Relaxed structures: NiTiO3

Biaxial strain was applied to NiTiO3 in the (0001) plane. Positive strain is tensile. The atoms and the rest of the lattice relaxed, so that the only stress is the imposed one.

NiTiO3 (R3c), -2% biaxial strain in the (0001) plane, spin-polarized, relaxed in r2SCAN (VASP):
{"group": "R3c", "cell": {"a": 4.905, "c": 14.107}, "sites": [["Ni", "6a", 0, 0, 0.2059], ["O", "18b", 0.0135, 0.3636, 0.2746], ["Ti", "6a", 0, 0, 0.0039]]}

NiTiO3 (R3c), -2% biaxial strain in the (0001) plane, spin-polarized, relaxed in PBE (VASP):
{"group": "R3c", "cell": {"a": 4.924, "c": 14.293}, "sites": [["Ni", "6a", 0, 0, 0.2046], ["O", "18b", 0.0126, 0.3612, 0.2749], ["Ti", "6a", 0, 0, 0.0042]]}

NiTiO3 (R3c), -1% biaxial strain in the (0001) plane, spin-polarized, relaxed in r2SCAN (VASP):
{"group": "R3c", "cell": {"a": 4.955, "c": 13.972}, "sites": [["Ni", "6a", 0, 0, 0.2068], ["O", "18b", 0.0136, 0.3653, 0.2745], ["Ti", "6a", 0, 0, 0.0032]]}

NiTiO3 (R3c), -1% biaxial strain in the (0001) plane, spin-polarized, relaxed in PBE (VASP):
{"group": "R3c", "cell": {"a": 4.974, "c": 14.155}, "sites": [["Ni", "6a", 0, 0, 0.2054], ["O", "18b", 0.0126, 0.3629, 0.2749], ["Ti", "6a", 0, 0, 0.0035]]}

NiTiO3 (R3c), +1% biaxial strain in the (0001) plane, spin-polarized, relaxed in r2SCAN (VASP):
{"group": "R3c", "cell": {"a": 5.055, "c": 13.71}, "sites": [["Ni", "6a", 0, 0, 0.2917], ["O", "18b", 0.0352, 0.347, 0.0588], ["Ti", "6a", 0, 0, 0.4981]]}

NiTiO3 (R3c), +1% biaxial strain in the (0001) plane, spin-polarized, relaxed in PBE (VASP):
{"group": "R3c", "cell": {"a": 5.074, "c": 13.886}, "sites": [["Ni", "6a", 0, 0, 0.2932], ["O", "18b", 0.0327, 0.3459, 0.0584], ["Ti", "6a", 0, 0, 0.4979]]}

NiTiO3 (R3c), +2% biaxial strain in the (0001) plane, spin-polarized, relaxed in r2SCAN (VASP):
{"group": "R3c", "cell": {"a": 5.105, "c": 13.585}, "sites": [["Ni", "6a", 0, 0, 0.209], ["O", "18b", 0.0136, 0.37, 0.2745], ["Ti", "6a", 0, 0, 0.0012]]}

NiTiO3 (R3c), +2% biaxial strain in the (0001) plane, spin-polarized, relaxed in PBE (VASP):
{"group": "R3c", "cell": {"a": 5.125, "c": 13.759}, "sites": [["Ni", "6a", 0, 0, 0.2926], ["O", "18b", 0.0343, 0.3457, 0.0584], ["Ti", "6a", 0, 0, 0.4986]]}

NiTiO3 (R3c), +2% biaxial strain in the (0001) plane, other dimensions held, spin-polarized, relaxed in r2SCAN (VASP):
{"group": "R3c", "cell": {"a": 5.105, "c": 13.839}, "sites": [["Ni", "6a", 0, 0, 0.2082], ["O", "18b", 0.0127, 0.3701, 0.2748], ["Ti", "6a", 0, 0, 0.0012]]}

NiTiO3 (R3c), +2% biaxial strain in the (0001) plane, other dimensions held, spin-polarized, relaxed in PBE (VASP):
{"group": "R3c", "cell": {"a": 5.125, "c": 14.019}, "sites": [["Ni", "6a", 0, 0, 0.2934], ["O", "18b", 0.0345, 0.3449, 0.0581], ["Ti", "6a", 0, 0, 0.4987]]}
